Computed properties of SrZrB4C4 (P4/m)

The starting structure is that of LaB2C2 (P4/mbm), with La replaced by equal parts of Sr and Zr in one ordered arrangement.

Method
Structure relaxed by PBEsol in the program VASP. Relaxed separately: the machine-learned potential PET-OMAD-S.

Computing times, on virtual CPUs of a shared server
Method | k-points | One run
PBEsol (VASP) | 6×6×10 | not given
r2SCAN (GPAW) | 6×6×10 | 3.5 min on 4 CPUs
PET-OMAD-S | n/a | under 1 s on 1 CPU
One run is the wall time to compute the 10-atom cell from scratch, at fixed geometry with those k-points, plus any analysis of its bands, orbitals and charges, which differs between methods.

The density of states is a broadened average over interpolated bands, and can be 20% or more from the value at the Fermi level itself. The formation energy's elemental references include diamond-cubic C.

Properties
Method | Formation energy (eV/atom) | Volume per atom (Å³) | Bulk modulus (GPa) | Density of states at E_F (states/eV per atom)
PBEsol | −0.297 | 9.99 | n/a | 0.10
PET-OMAD-S | −0.285 | 9.97 | 176 | n/a

It has no band gap in PBEsol.

Stability
At 0 K, PET-OMAD-S finds no imaginary vibration in a supercell of 80 atoms.

Structure
The crystal is tetragonal (P4/m). Its primitive cell in extended XYZ format, in Å:
10
Lattice="-5.3504 0 0 0 5.3504 0 0 0 -3.4893" pbc="T T T"
B -1.964 0.753 -1.745
B -0.753 3.387 -1.745
B -3.387 4.598 -1.745
B -4.598 1.964 -1.745
C -1.841 4.454 -1.745
C -0.897 1.841 -1.745
C -4.454 3.51 -1.745
C -3.51 0.897 -1.745
Sr 0 0 0
Zr -2.675 2.675 0